Relaxed structures from a DFT study of interstitial C in HfO2 (P21/c)

They can include metastable forms and reference structures, such as a clean host or a free molecule. Learned potentials proposed many of the starting structures, and made any amorphous part.

A periodic cell (CHf48O96), relaxed in r2SCAN:
145
Lattice="-4.249 10.3634 -5.2171 -4.249 -10.3634 -5.2171 -6.8419 0 10.4537" pbc="T T T"
Hf -7.602 0.207 -8.898
O -8.693 -1.325 -7.705
O -6.871 -4.305 -7.025
O -6.86 0.875 -7.019
Hf -10.247 -0.187 -6.735
Hf -8.039 -2.797 -6.3
Hf -8.04 2.394 -6.31
O -6.299 3.466 -6.07
O -6.322 -1.722 -6.026
O -4.496 -3.926 -5.361
O -4.524 -9.136 -5.324
O -9.603 1.278 -5.328
O -4.488 1.279 -5.344
O -4.491 6.441 -5.344
O -9.105 -1.238 -5.094
O -7.295 -3.454 -4.414
O -7.289 1.743 -4.42
O -7.29 6.899 -4.435
Hf -5.623 -7.554 -4.113
Hf -10.676 -2.351 -4.12
Hf -5.575 -2.368 -4.127
Hf -5.575 2.822 -4.146
Hf -5.589 7.998 -4.132
Hf -3.342 -4.97 -3.792
Hf -8.476 -4.95 -3.694
Hf -8.465 0.239 -3.694
Hf -3.359 0.234 -3.697
Hf -8.473 5.404 -3.684
Hf -3.354 5.411 -3.692
O -6.777 -6.055 -3.401
O -11.872 -0.853 -3.391
O -6.752 -0.859 -3.418
O -6.748 4.325 -3.423
O -4.921 -9.021 -2.723
O -10.036 -3.832 -2.719
O -4.949 -3.827 -2.733
O -4.932 1.35 -2.735
O -10.041 1.354 -2.715
O -4.926 6.53 -2.733
O -4.448 -6.506 -2.497
O -9.556 -1.315 -2.484
O -4.432 -1.321 -2.497
O -9.538 3.872 -2.477
O -4.445 3.859 -2.502
O -2.603 -4.354 -1.844
O -7.722 -4.294 -1.818
O -12.825 0.942 -1.794
O -7.721 0.883 -1.809
O -2.634 0.868 -1.793
O -7.706 6.078 -1.807
Hf -6 -5.381 -1.532
Hf -11.127 -0.208 -1.522
Hf -6.006 -0.215 -1.527
Hf -6.004 4.978 -1.527
Hf -8.894 -2.804 -1.087
Hf -3.781 -2.835 -1.122
Hf -8.889 2.4 -1.103
Hf -3.811 2.381 -1.091
Hf -8.861 7.594 -1.083
O -7.197 -6.857 -0.767
O -12.304 -1.699 -0.788
O -7.187 -1.702 -0.8
O -2.067 -1.744 -0.829
O -7.181 3.473 -0.806
O -2.115 3.465 -0.815
O -7.162 8.68 -0.784
O -10.471 -3.907 -0.113
O -5.352 -3.92 -0.119
O -10.476 1.267 -0.111
O -5.378 1.256 -0.116
O -10.369 6.537 -0.097
O -5.356 6.453 -0.117
O -9.989 -6.419 0.131
O -4.872 -6.427 0.123
O -4.864 -1.259 0.111
O -9.983 -1.246 0.129
O -9.984 3.893 0.12
O -4.884 3.934 0.12
O -8.148 -8.637 0.804
O -13.271 -3.452 0.812
O -8.129 -3.483 0.766
O -13.254 1.691 0.812
O -8.166 1.724 0.809
O -3.074 1.72 0.798
O -8.115 6.91 0.821
Hf -6.449 -7.516 1.12
Hf -11.547 -2.376 1.104
Hf -6.426 -2.377 1.08
Hf -11.455 2.685 1.124
Hf -6.446 2.816 1.09
Hf -9.32 -4.943 1.541
Hf -9.289 0.19 1.541
Hf -4.231 0.22 1.523
Hf -9.331 5.416 1.514
O -12.697 4.258 1.715
O -12.727 -0.878 1.832
O -7.598 -0.881 1.821
O -2.504 -0.861 1.802
O -7.625 4.317 1.811
O -7.658 -6.091 1.915
O -10.906 -3.855 2.498
O -5.774 -3.822 2.504
O -10.874 1.3 2.517
O -5.788 1.349 2.499
O -10.922 6.502 2.486
O -10.41 -1.336 2.746
O -5.289 -1.313 2.73
O -10.428 3.829 2.728
O -5.313 3.862 2.734
O -10.42 9.031 2.741
O -10.43 -6.52 2.757
O -8.538 -4.155 3.329
O -8.572 0.879 3.428
O -3.469 0.897 3.409
O -8.603 6.059 3.411
Hf -12.003 -5.401 3.713
Hf -11.992 -0.223 3.724
Hf -6.849 -0.2 3.716
Hf -11.959 4.997 3.727
Hf -6.872 4.981 3.701
Hf -6.883 -5.278 3.79
Hf -4.643 2.395 4.144
Hf -9.762 7.569 4.143
Hf -9.888 -8.042 4.155
Hf -9.759 -2.776 4.169
Hf -9.748 2.378 4.159
O -8.033 -1.689 4.437
O -8.048 3.482 4.428
O -8.262 -6.783 4.58
O -6.22 1.29 5.117
O -10.875 -1.219 5.347
O -5.716 -1.206 5.342
O -10.845 3.946 5.344
O -10.96 -6.498 5.352
C -8.415 -5.568 5.409
O -10.854 9.101 5.354
O -9.027 1.749 6.044
O -9.13 -3.231 6.151
Hf -7.321 -2.343 6.319
Hf -7.303 2.829 6.315
Hf -5.082 0.244 6.75
O -8.449 -0.788 7.024
O -8.485 4.323 7.033
O -6.671 1.336 7.731
Hf -7.766 -0.23 8.922

A periodic cell (CHf48O96, charge +1, atomic moments summing to 0.7 μB), relaxed in r2SCAN:
145
Lattice="-4.249 10.3634 -5.2171 -4.249 -10.3634 -5.2171 -6.8419 0 10.4537" pbc="T T T"
Hf -7.488 0.175 -9.017
O -8.688 -1.346 -7.719
O -6.829 0.844 -7.053
O -6.848 -4.285 -7.048
Hf -10.228 -0.211 -6.76
Hf -8.016 2.334 -6.351
Hf -8.033 -2.791 -6.309
O -6.305 3.434 -6.052
O -6.32 -1.717 -5.983
O -4.501 -9.109 -5.361
O -4.486 -3.928 -5.335
O -9.59 1.257 -5.343
O -4.468 1.254 -5.336
O -4.519 6.397 -5.34
O -9.111 -1.255 -5.104
O -7.287 -3.47 -4.408
O -7.265 1.71 -4.442
O -7.316 6.891 -4.419
Hf -5.575 -7.588 -4.118
Hf -10.677 -2.382 -4.143
Hf -5.57 -2.379 -4.127
Hf -5.56 2.806 -4.141
Hf -5.614 7.984 -4.107
Hf -8.454 -4.972 -3.694
Hf -3.352 -4.957 -3.689
Hf -8.415 0.219 -3.731
Hf -3.351 0.219 -3.696
Hf -8.466 5.384 -3.702
Hf -3.345 5.395 -3.705
O -6.746 -6.071 -3.404
O -11.826 -0.865 -3.358
O -6.732 -0.865 -3.409
O -6.744 4.301 -3.42
O -4.911 -9.049 -2.748
O -4.928 -3.857 -2.721
O -10.025 -3.849 -2.724
O -10.012 1.326 -2.732
O -4.919 1.338 -2.724
O -4.917 6.504 -2.735
O -4.422 -6.526 -2.506
O -9.476 -1.353 -2.498
O -4.437 -1.337 -2.491
O -9.544 3.836 -2.498
O -4.422 3.85 -2.498
O -7.715 -4.341 -1.793
O -2.622 -4.325 -1.803
O -7.723 0.872 -1.806
O -2.603 0.878 -1.812
O -7.715 6.047 -1.811
Hf -10.888 -0.175 -1.559
O -12.879 0.668 -1.578
Hf -5.989 -5.423 -1.522
Hf -5.999 -0.216 -1.516
Hf -5.987 4.975 -1.534
Hf -8.864 -2.849 -1.089
Hf -3.802 -2.815 -1.086
Hf -8.852 2.408 -1.073
Hf -3.784 2.375 -1.083
Hf -8.881 7.546 -1.093
O -7.186 -6.919 -0.786
O -7.183 -1.724 -0.8
O -2.107 -1.723 -0.814
O -12.506 -1.472 -0.787
O -7.16 3.478 -0.789
O -2.067 3.461 -0.803
O -7.178 8.651 -0.795
C -13.012 -0.174 -0.443
O -10.483 -3.909 -0.119
O -5.374 -3.938 -0.115
O -10.409 1.286 -0.122
O -5.356 1.26 -0.11
O -10.463 6.448 -0.107
O -5.348 6.443 -0.122
O -9.981 -6.436 0.136
O -4.86 -6.449 0.104
O -10.042 -1.268 0.093
O -4.88 -1.258 0.124
O -9.978 3.947 0.112
O -4.857 3.929 0.121
O -13.244 -3.477 0.75
O -8.167 -3.459 0.815
O -8.137 1.731 0.821
O -3.046 1.715 0.808
O -8.147 6.904 0.798
O -8.164 -8.657 0.888
O -13.359 1.937 0.927
Hf -6.427 -7.555 1.074
Hf -6.433 -2.38 1.09
Hf -11.55 2.82 1.1
Hf -6.423 2.815 1.102
Hf -11.519 -2.426 1.152
Hf -9.314 -4.976 1.536
Hf -9.323 0.226 1.534
Hf -4.224 0.218 1.532
Hf -9.325 5.406 1.525
O -7.597 -6.041 1.798
O -7.617 -0.873 1.802
O -2.526 -0.877 1.815
O -7.615 4.32 1.818
O -12.684 4.382 1.776
O -12.731 -1.016 1.924
O -5.785 -3.858 2.497
O -10.893 -3.847 2.512
O -10.905 1.324 2.48
O -5.787 1.334 2.504
O -10.913 6.508 2.505
O -10.424 -6.491 2.748
O -10.382 -1.343 2.736
O -5.312 -1.341 2.731
O -10.406 3.845 2.734
O -5.305 3.842 2.744
O -10.423 9.017 2.731
O -8.589 -4.332 3.437
O -8.588 0.872 3.413
O -3.476 0.87 3.432
O -8.568 6.124 3.403
Hf -12.01 -5.391 3.713
Hf -6.856 -5.399 3.696
Hf -11.977 -0.236 3.73
Hf -6.873 -0.215 3.689
Hf -12.004 4.938 3.696
Hf -6.875 4.97 3.698
Hf -9.758 2.375 4.144
Hf -4.65 2.366 4.15
Hf -9.886 7.491 4.131
Hf -9.824 -7.888 4.202
Hf -9.753 -2.809 4.156
O -8.013 -6.97 4.362
O -8.033 -1.724 4.421
O -8.043 3.471 4.429
O -6.211 1.243 5.112
O -10.856 -6.428 5.338
O -5.723 -1.257 5.34
O -10.837 3.915 5.346
O -10.834 -1.262 5.353
O -10.95 9.021 5.351
O -9.028 -3.441 6.047
O -8.998 1.716 6.034
Hf -7.313 -2.376 6.306
Hf -7.292 2.803 6.319
Hf -5.093 0.158 6.716
O -8.464 -0.855 7.031
O -8.471 4.309 7.035
O -6.549 1.343 7.735
Hf -7.757 -0.229 8.939

A periodic cell (CHf48O96, charge +3, atomic moments summing to 0.8 μB), relaxed in r2SCAN:
145
Lattice="-4.249 10.3634 -5.2171 -4.249 -10.3634 -5.2171 -6.8419 0 10.4537" pbc="T T T"
Hf -7.928 0.169 -8.813
O -8.729 -1.351 -7.691
O -6.904 0.793 -7.083
O -6.889 -4.322 -7.024
Hf -10.336 -0.23 -6.676
Hf -8.045 -2.814 -6.286
Hf -8.037 2.375 -6.282
O -6.302 -1.713 -6.127
O -6.305 3.433 -6.039
O -4.501 -3.933 -5.351
O -4.498 -9.083 -5.288
O -9.608 1.24 -5.3
O -4.476 1.249 -5.314
O -4.476 6.418 -5.33
O -9.142 -1.268 -5.097
O -7.292 -3.452 -4.424
O -7.269 1.701 -4.431
O -7.319 6.875 -4.421
Hf -5.567 -2.382 -4.155
Hf -5.634 -7.535 -4.129
Hf -10.702 -2.384 -4.106
Hf -5.568 2.815 -4.12
Hf -5.628 7.936 -4.143
Hf -8.479 -4.967 -3.697
Hf -3.352 -4.964 -3.681
Hf -8.443 0.204 -3.709
Hf -3.332 0.206 -3.673
Hf -8.481 5.363 -3.69
Hf -3.368 5.404 -3.701
O -6.756 -6.039 -3.413
O -6.725 -0.868 -3.448
O -6.753 4.299 -3.411
O -11.87 -0.792 -3.334
O -5.041 -9.002 -2.672
O -10.038 -3.865 -2.706
O -4.923 -3.85 -2.735
O -10.049 1.286 -2.686
O -4.899 1.334 -2.719
O -4.938 6.512 -2.718
O -4.432 -6.53 -2.504
O -9.494 -1.382 -2.514
O -4.424 -1.341 -2.506
O -9.556 3.809 -2.488
O -4.43 3.855 -2.499
O -7.716 -4.35 -1.802
O -2.607 -4.329 -1.812
O -7.721 0.846 -1.808
O -2.571 0.879 -1.798
O -7.733 6.036 -1.793
Hf -6.004 -5.428 -1.514
Hf -10.941 -0.309 -1.497
Hf -5.991 -0.226 -1.531
Hf -6.007 4.961 -1.517
Hf -8.838 -2.85 -1.091
Hf -3.808 -2.823 -1.098
Hf -8.866 2.358 -1.08
Hf -3.791 2.372 -1.089
Hf -8.919 7.519 -1.09
O -12.858 0.595 -1
O -12.146 -1.915 -0.929
O -7.185 -6.942 -0.783
O -7.15 -1.749 -0.822
O -2.083 -1.742 -0.821
O -12.285 3.375 -0.809
O -7.168 3.444 -0.803
O -2.059 3.464 -0.814
O -7.231 8.638 -0.753
O -5.363 -3.954 -0.117
O -10.45 -3.944 -0.092
O -10.435 1.241 -0.076
O -5.353 1.244 -0.119
O -10.477 6.427 -0.108
O -5.378 6.444 -0.096
O -9.979 -6.451 0.135
O -4.865 -6.473 0.116
O -9.906 -1.277 0.098
O -4.861 -1.269 0.114
O -9.961 3.94 0.122
O -4.862 3.925 0.113
C -13.002 0.496 0.328
O -8.143 -3.481 0.808
O -8.153 1.722 0.828
O -3.065 1.724 0.818
O -8.197 -8.659 0.912
O -13.302 -3.334 0.891
O -13.224 1.723 0.919
O -8.181 6.933 0.851
Hf -11.484 -2.471 0.993
Hf -6.45 -7.595 1.106
Hf -6.425 -2.393 1.083
Hf -6.424 2.797 1.092
Hf -11.418 2.884 1.138
O -12.544 -0.445 1.186
Hf -9.303 -4.978 1.537
Hf -9.324 0.221 1.54
Hf -4.233 0.202 1.527
Hf -9.307 5.413 1.551
O -7.61 -6.068 1.82
O -7.635 -0.895 1.802
O -2.493 -0.865 1.817
O -12.71 4.294 1.797
O -7.598 4.318 1.807
O -10.883 -3.854 2.486
O -5.8 -3.883 2.498
O -5.802 1.317 2.498
O -10.906 1.374 2.534
O -10.901 6.522 2.51
O -10.447 -6.498 2.733
O -5.314 -1.367 2.718
O -10.6 -1.326 2.68
O -5.294 3.826 2.733
O -10.384 3.862 2.742
O -10.374 9.035 2.742
O -8.604 -4.342 3.443
O -8.62 0.836 3.431
O -3.53 0.834 3.464
O -8.62 5.979 3.476
Hf -12.029 -5.361 3.686
Hf -6.873 -5.409 3.691
Hf -6.891 -0.237 3.673
Hf -6.863 4.944 3.692
Hf -11.981 4.963 3.716
Hf -11.957 -0.132 3.773
Hf -9.791 -2.811 4.127
Hf -9.739 7.551 4.134
Hf -9.857 -7.827 4.158
Hf -9.739 2.383 4.169
Hf -4.667 2.372 4.157
O -8.078 -1.737 4.406
O -8.009 3.417 4.42
O -6.237 1.225 5.112
O -10.832 -6.448 5.34
O -5.766 -1.281 5.312
O -10.846 -1.245 5.336
O -10.843 3.913 5.347
O -10.905 9.081 5.36
O -9.05 -3.455 6.03
O -8.998 1.717 6.055
Hf -7.333 -2.413 6.302
Hf -7.292 2.804 6.31
Hf -5.135 0.115 6.649
O -8.434 -0.86 7.044
O -8.468 4.345 6.994
O -6.444 1.332 7.781
Hf -7.734 -0.246 8.945

A periodic cell (CHf48O96, charge +4), relaxed in r2SCAN:
145
Lattice="-4.249 10.3634 -5.2171 -4.249 -10.3634 -5.2171 -6.8419 0 10.4537" pbc="T T T"
Hf -7.639 0.212 -8.936
O -8.692 -1.348 -7.709
O -6.866 -4.342 -6.999
O -6.89 0.852 -7.038
Hf -10.264 -0.229 -6.744
Hf -8.051 2.392 -6.373
Hf -8.05 -2.806 -6.307
O -6.277 -1.814 -6.092
O -6.275 -6.894 -6.006
O -6.331 3.483 -5.998
O -4.523 -9.103 -5.338
O -4.485 -3.916 -5.34
O -9.52 1.273 -5.284
O -4.494 6.433 -5.333
O -9.137 -1.255 -5.094
O -5.105 0.909 -5.058
O -9.085 3.905 -5.101
O -7.317 6.91 -4.418
O -7.31 -3.334 -4.331
O -7.134 1.596 -4.311
Hf -5.489 -2.479 -4.217
Hf -5.536 -7.532 -4.112
Hf -10.729 -2.396 -4.137
C -6.058 0.729 -4.066
Hf -5.535 3.103 -4.138
Hf -5.592 7.974 -4.138
O -6.576 -0.505 -3.785
Hf -3.318 -4.963 -3.706
Hf -8.451 -4.949 -3.67
Hf -3.281 0.09 -3.685
Hf -8.52 5.421 -3.692
Hf -3.303 5.443 -3.681
Hf -8.708 0.176 -3.636
O -6.717 -6.007 -3.435
O -11.855 -0.853 -3.409
O -6.762 4.388 -3.41
O -5.323 1.234 -2.931
O -4.936 -9.018 -2.713
O -4.896 -3.856 -2.739
O -10.035 -3.836 -2.709
O -10.1 1.347 -2.701
O -4.919 6.499 -2.718
O -4.417 -6.529 -2.501
O -9.561 -1.33 -2.504
O -4.559 -1.32 -2.514
O -9.548 3.839 -2.495
O -4.443 3.797 -2.489
O -7.738 -4.341 -1.777
O -2.596 -4.297 -1.816
O -7.789 0.774 -1.808
O -12.885 0.853 -1.785
O -2.765 0.871 -1.848
O -7.74 6.046 -1.788
Hf -6.013 -5.395 -1.527
Hf -11.179 -0.221 -1.484
Hf -6.026 4.998 -1.483
Hf -6.025 -0.221 -1.379
Hf -8.91 -2.822 -1.075
Hf -3.793 -2.821 -1.082
Hf -8.9 2.373 -1.058
Hf -8.906 7.562 -1.085
Hf -3.708 2.466 -0.967
O -7.169 -1.762 -0.884
O -7.168 -6.913 -0.812
O -12.303 -1.747 -0.81
O -2.112 -1.692 -0.813
O -7.167 3.436 -0.826
O -7.176 8.628 -0.81
O -5.326 1.267 -0.155
O -10.47 -3.935 -0.109
O -5.37 -3.933 -0.117
O -10.486 1.242 -0.064
O -10.469 6.428 -0.108
O -5.339 6.436 -0.096
O -10.007 -6.454 0.132
O -9.982 -1.265 0.091
O -4.891 -1.253 0.134
O -9.983 3.903 0.114
O -4.863 3.94 0.129
O -8.166 -8.639 0.81
O -13.261 -3.465 0.813
O -8.171 -3.451 0.807
O -13.292 1.715 0.827
O -8.151 1.719 0.804
O -3.029 1.757 0.846
O -8.168 6.902 0.81
Hf -6.465 -7.528 1.081
Hf -11.524 -2.405 1.062
Hf -6.45 -2.396 1.097
Hf -11.565 2.785 1.095
Hf -6.441 2.814 1.093
Hf -9.329 -4.979 1.526
Hf -9.322 0.195 1.523
Hf -9.325 5.383 1.516
Hf -4.202 0.213 1.551
O -7.608 -6.042 1.803
O -12.754 -0.894 1.758
O -7.6 -0.863 1.763
O -2.491 -0.863 1.809
O -12.725 4.298 1.824
O -7.602 4.313 1.794
O -10.902 -3.871 2.501
O -5.802 -3.841 2.497
O -5.77 1.342 2.484
O -10.899 6.508 2.494
O -10.921 1.327 2.62
O -10.422 -6.54 2.715
O -10.41 -1.362 2.675
O -5.296 -1.333 2.723
O -10.404 3.857 2.701
O -5.288 3.864 2.726
O -10.443 9.027 2.74
O -8.589 -4.34 3.419
O -8.556 0.876 3.382
O -3.471 0.861 3.435
O -8.595 6.032 3.421
Hf -12.033 -0.317 3.579
Hf -11.951 -5.392 3.686
Hf -6.871 -5.417 3.709
Hf -6.846 -0.217 3.682
Hf -11.969 5.002 3.664
Hf -6.846 4.994 3.679
Hf -9.634 2.444 4.041
Hf -9.774 -7.986 4.148
Hf -9.714 -2.805 4.112
Hf -4.656 2.375 4.135
Hf -9.773 7.546 4.13
O -8.05 -6.921 4.429
O -8.018 -1.724 4.395
O -7.996 3.438 4.382
O -6.244 1.253 5.109
O -10.827 -6.42 5.339
O -10.785 -1.286 5.296
O -5.723 -1.26 5.34
O -10.82 3.929 5.307
O -10.88 9.105 5.334
O -9.238 1.706 5.932
O -9.006 -3.46 6.015
Hf -7.268 -2.404 6.288
Hf -7.304 2.788 6.312
Hf -5.095 0.214 6.743
O -8.47 -0.888 7.034
O -8.492 4.271 7.03
O -6.719 1.321 7.708
Hf -7.737 -0.22 8.946

A periodic cell (CHf24O48, charge +4), relaxed in r2SCAN:
73
Lattice="5.9776 -5.1817 -5.2301 5.9776 5.1817 -5.2301 3.3847 0 10.4407" pbc="T T T"
O 8.431 0.856 -7.004
Hf 10.124 -0.184 -6.76
Hf 7.315 2.403 -6.291
O 8.991 -1.719 -6.017
O 10.861 1.273 -5.344
O 6.247 -1.266 -5.152
O 11.4 -1.181 -5.174
O 6.214 3.925 -5.09
O 8.258 -3.652 -4.348
O 8.028 1.823 -4.338
Hf 9.925 -2.157 -4.24
Hf 9.863 2.664 -4.216
Hf 6.883 0.204 -3.715
Hf 12.1 0.232 -3.701
Hf 6.523 -5.031 -3.64
O 8.639 -0.848 -3.48
O 5.198 -3.82 -2.709
O 5.335 1.315 -2.722
O 10.482 1.26 -2.745
O 10.942 -1.475 -2.53
O 5.823 -1.346 -2.539
O 5.771 3.828 -2.498
O 7.576 -4.397 -1.876
O 7.635 0.815 -1.803
O 12.783 0.874 -1.815
O 2.495 0.875 -1.75
Hf 4.237 -0.224 -1.545
Hf 9.361 -0.225 -1.549
Hf 14.494 -0.208 -1.54
Hf 6.48 -2.798 -1.121
Hf 6.471 2.308 -1.112
O 8.206 -1.762 -0.86
O 3.091 -1.757 -0.813
O 8.166 3.417 -0.839
O 4.878 1.274 -0.13
O 9.989 1.25 -0.131
O 5.399 -1.276 0.092
O 10.499 -1.243 0.099
O 7.226 -3.471 0.757
O 7.183 1.707 0.786
O 12.3 1.735 0.785
Hf 8.931 -2.381 1.039
Hf 8.916 2.751 1.113
O 2.672 -0.56 1.52
Hf 6.108 0.147 1.458
Hf 11.131 0.237 1.507
C 3.015 0.673 1.497
O 7.747 -0.879 1.774
O 12.873 -0.838 1.786
O 7.779 4.293 1.813
O 4.032 1.114 2.188
O 9.555 -3.836 2.476
O 9.525 1.324 2.499
O 4.766 -1.362 2.724
O 10.017 -1.327 2.69
O 10.072 3.847 2.75
O 6.557 0.856 3.356
Hf 8.45 -0.186 3.69
Hf 3.378 -0.289 3.912
Hf 10.641 -2.752 4.016
Hf 5.587 -2.833 4.13
Hf 5.684 2.465 4.258
O 7.27 -1.681 4.398
O 7.362 3.456 4.438
O 9.202 -3.889 5.139
O 9.111 1.249 5.111
O 4.04 1.256 5.072
O 4.492 -1.275 5.394
O 6.32 1.746 6.094
Hf 8.008 -2.321 6.275
Hf 8.052 2.756 6.339
Hf 5.16 0.199 6.793
O 6.879 -0.834 7.026

A periodic cell (CHf48O96), relaxed in r2SCAN:
145
Lattice="-4.249 10.3634 -5.2171 -4.249 -10.3634 -5.2171 -6.8419 0 10.4537" pbc="T T T"
Hf -7.596 0.232 -8.922
O -8.662 -1.34 -7.707
O -6.864 -4.33 -7.01
O -6.862 0.872 -7.033
Hf -10.251 -0.247 -6.713
Hf -8.031 -2.811 -6.295
Hf -8.036 2.371 -6.304
O -6.313 -1.722 -6.027
O -6.32 3.465 -6.023
O -4.373 -9.025 -5.338
O -4.489 -3.908 -5.341
O -9.589 1.25 -5.328
O -4.486 1.246 -5.337
O -4.505 6.446 -5.349
O -9.111 -1.265 -5.09
O -7.274 6.86 -4.474
O -7.303 -3.445 -4.404
O -7.281 1.715 -4.415
Hf -5.571 -7.552 -4.14
Hf -10.691 -2.377 -4.11
Hf -5.585 -2.375 -4.141
Hf -5.569 2.802 -4.131
Hf -5.55 7.945 -4.098
Hf -8.467 -4.964 -3.688
Hf -3.348 -4.954 -3.707
Hf -8.47 0.219 -3.689
Hf -3.36 0.167 -3.708
Hf -8.462 5.39 -3.696
Hf -3.339 5.388 -3.698
O -6.71 -5.988 -3.452
O -11.856 -0.87 -3.387
O -6.752 -0.862 -3.419
O -6.748 4.301 -3.406
O -4.937 -9.049 -2.751
O -10.04 -3.86 -2.714
O -4.943 -3.863 -2.73
O -10.037 1.336 -2.717
O -4.879 1.341 -2.728
O -4.918 6.515 -2.725
O -4.434 -6.528 -2.499
O -4.468 -1.355 -2.503
O -9.555 -1.339 -2.48
O -9.542 3.845 -2.488
O -4.443 3.861 -2.484
O -7.738 -4.328 -1.797
O -2.606 -4.267 -1.824
O -12.827 0.881 -1.796
O -7.725 0.872 -1.803
O -7.715 6.073 -1.816
O -2.705 0.695 -1.658
Hf -6.029 -5.428 -1.534
Hf -11.117 -0.217 -1.505
Hf -6.026 -0.229 -1.513
Hf -6.025 4.966 -1.517
Hf -3.908 -2.872 -1.098
Hf -8.916 -2.818 -1.077
Hf -8.896 2.374 -1.074
Hf -8.897 7.57 -1.08
Hf -3.83 2.433 -1.047
O -2.032 3.397 -0.866
O -7.177 -6.93 -0.825
O -12.297 -1.722 -0.788
O -7.223 -1.724 -0.807
O -2.288 -1.578 -0.813
O -7.179 3.456 -0.796
O -7.198 8.656 -0.73
C -2.545 -0.19 -0.33
O -5.397 -3.97 -0.11
O -10.487 -3.936 -0.106
O -5.361 1.247 -0.142
O -10.462 1.261 -0.101
O -10.458 6.445 -0.111
O -5.355 6.437 -0.113
O -4.866 -6.453 0.117
O -9.975 -6.45 0.114
O -9.993 -1.258 0.134
O -4.967 -1.334 0.115
O -9.96 3.931 0.131
O -4.88 3.934 0.106
O -8.136 -8.666 0.782
O -13.283 -3.455 0.827
O -8.178 -3.472 0.807
O -13.222 1.727 0.831
O -8.152 1.712 0.815
O -8.15 6.887 0.821
O -3.14 1.94 0.903
Hf -6.436 -7.564 1.083
Hf -11.553 -2.378 1.098
Hf -6.471 -2.377 1.114
Hf -11.53 2.817 1.112
Hf -6.427 2.773 1.106
Hf -4.068 0.156 1.404
Hf -9.334 -4.977 1.524
Hf -9.334 0.218 1.541
Hf -9.319 5.395 1.539
O -7.612 -6.065 1.806
O -12.728 -0.869 1.814
O -7.639 -0.881 1.821
O -12.726 4.321 1.821
O -7.608 4.289 1.822
O -2.546 -1.089 1.967
O -10.897 -3.85 2.506
O -5.782 -3.861 2.492
O -10.893 1.334 2.514
O -5.773 1.312 2.477
O -10.898 6.509 2.503
O -10.405 -6.509 2.728
O -5.309 -1.353 2.724
O -10.422 -1.337 2.743
O -5.287 3.835 2.721
O -10.358 9.006 2.73
O -10.416 3.841 2.753
O -8.577 -4.312 3.415
O -3.435 0.848 3.375
O -8.585 0.869 3.437
O -8.584 6.036 3.434
Hf -11.971 -5.396 3.704
Hf -6.848 -5.384 3.696
Hf -11.986 -0.215 3.701
Hf -6.839 -0.212 3.68
Hf -6.862 4.944 3.703
Hf -11.993 4.968 3.705
Hf -9.707 -7.948 4.143
Hf -9.743 -2.809 4.138
Hf -4.634 2.323 4.089
Hf -9.756 7.545 4.135
Hf -9.762 2.364 4.16
O -8.012 -6.877 4.44
O -8.038 -1.712 4.429
O -8.049 3.447 4.436
O -6.211 1.255 5.101
O -10.839 -6.402 5.335
O -10.843 -1.255 5.35
O -5.726 -1.253 5.34
O -10.879 9.094 5.345
O -10.849 3.927 5.357
O -9.014 -3.454 6.029
O -9.035 1.718 6.103
Hf -7.294 -2.362 6.319
Hf -7.292 2.808 6.308
Hf -5.06 0.211 6.739
O -8.461 4.326 7.023
O -8.453 -0.858 7.067
O -6.627 1.352 7.716
Hf -7.602 -0.133 8.947

A periodic cell (CHf24O48), relaxed in r2SCAN:
73
Lattice="5.9776 -5.1817 -5.2301 5.9776 5.1817 -5.2301 3.3847 0 10.4407" pbc="T T T"
O 8.419 0.851 -7.015
Hf 10.144 -0.201 -6.718
Hf 7.291 2.405 -6.326
O 8.984 -1.759 -5.998
O 10.838 1.3 -5.369
O 6.299 -1.279 -5.109
O 11.349 -1.203 -5.134
O 6.168 3.924 -5.13
O 8.23 -3.694 -4.458
O 7.999 1.825 -4.434
Hf 9.769 2.841 -4.181
Hf 9.801 -2.308 -4.106
Hf 11.991 0.278 -3.753
Hf 6.905 0.258 -3.733
O 8.75 -0.578 -3.549
C 7.724 -2.998 -3.416
O 5.296 1.358 -2.753
O 5.147 -3.897 -2.701
O 10.459 1.402 -2.745
O 5.75 -1.278 -2.522
O 10.924 -1.309 -2.51
O 5.747 3.847 -2.501
O 12.76 0.919 -1.858
O 7.596 -4.415 -1.78
O 2.487 0.905 -1.836
O 7.598 0.885 -1.82
Hf 9.348 -0.152 -1.575
Hf 14.434 -0.206 -1.563
Hf 4.211 -0.183 -1.547
Hf 6.472 -2.783 -1.219
Hf 6.434 2.387 -1.1
O 8.17 -1.676 -0.876
O 3.033 -1.694 -0.839
O 8.174 3.452 -0.826
O 10.003 1.287 -0.151
O 4.885 1.293 -0.138
O 5.358 -1.226 0.068
O 10.468 -1.233 0.086
O 7.186 -3.431 0.717
O 7.185 1.745 0.788
O 12.323 1.719 0.771
Hf 8.884 -2.349 1.014
Hf 8.895 2.827 1.058
Hf 6.007 0.232 1.482
Hf 11.126 0.241 1.489
Hf 0.768 0.14 1.586
O 2.594 -0.877 1.811
O 7.723 -0.854 1.77
O 12.801 -0.893 1.814
O 7.727 4.341 1.777
O 9.538 -3.819 2.444
O 4.46 1.348 2.477
O 9.544 1.355 2.455
O 4.951 -1.3 2.701
O 10.024 -1.321 2.684
O 10.03 3.874 2.702
O 6.759 0.891 3.387
Hf 3.386 -0.238 3.677
Hf 8.457 -0.185 3.66
Hf 10.641 -2.768 4.013
Hf 5.605 -2.78 4.12
Hf 5.562 2.389 4.105
O 7.339 -1.705 4.411
O 7.27 3.485 4.394
O 9.174 -3.905 5.091
O 9.107 1.248 5.078
O 3.997 1.264 5.07
O 4.509 -1.246 5.314
O 6.3 1.725 5.993
Hf 8.08 -2.373 6.307
Hf 7.998 2.8 6.288
Hf 5.142 0.219 6.72
O 6.853 -0.863 6.998
